Relaxed structures: ScVAs2Br2

Sheets with different numbers of (100) layers were taken from layered ScVAs2Br2, stacked as in the bulk. Indices refer to the conventional cell of the ordered crystal (Pm). Each sheet stands free in vacuum, and its atoms and in-plane lattice relaxed.

A sheet of ScVAs2Br2 (Pm), 1 layer, relaxed in PBE+D3(BJ) (VASP):
6
Lattice="6.3357 0 0 0 3.5543 0 0 0 16.3007" pbc="T T F"
Br 5.328 1.777 6.426
Br 2.261 0 6.663
Sc 6.327 0 8.147
V 3.021 1.777 8.532
As 4.113 0 9.703
As 1.125 1.777 9.83

A sheet of ScVAs2Br2 (Pm), 2 layers, relaxed in PBE+D3(BJ) (VASP):
12
Lattice="6.3218 0 0 0 3.5544 0 0 0 22.3998" pbc="T T F"
Br 5.305 1.777 6.432
Br 2.263 0 6.629
Sc 0.019 0 8.138
V 3.056 1.777 8.485
As 4.119 0 9.681
As 1.16 1.777 9.791
Br 5.176 1.777 12.603
Br 2.151 0 12.766
Sc 6.247 0 14.284
V 2.97 1.777 14.628
As 4.023 0 15.824
As 1.066 1.777 15.934
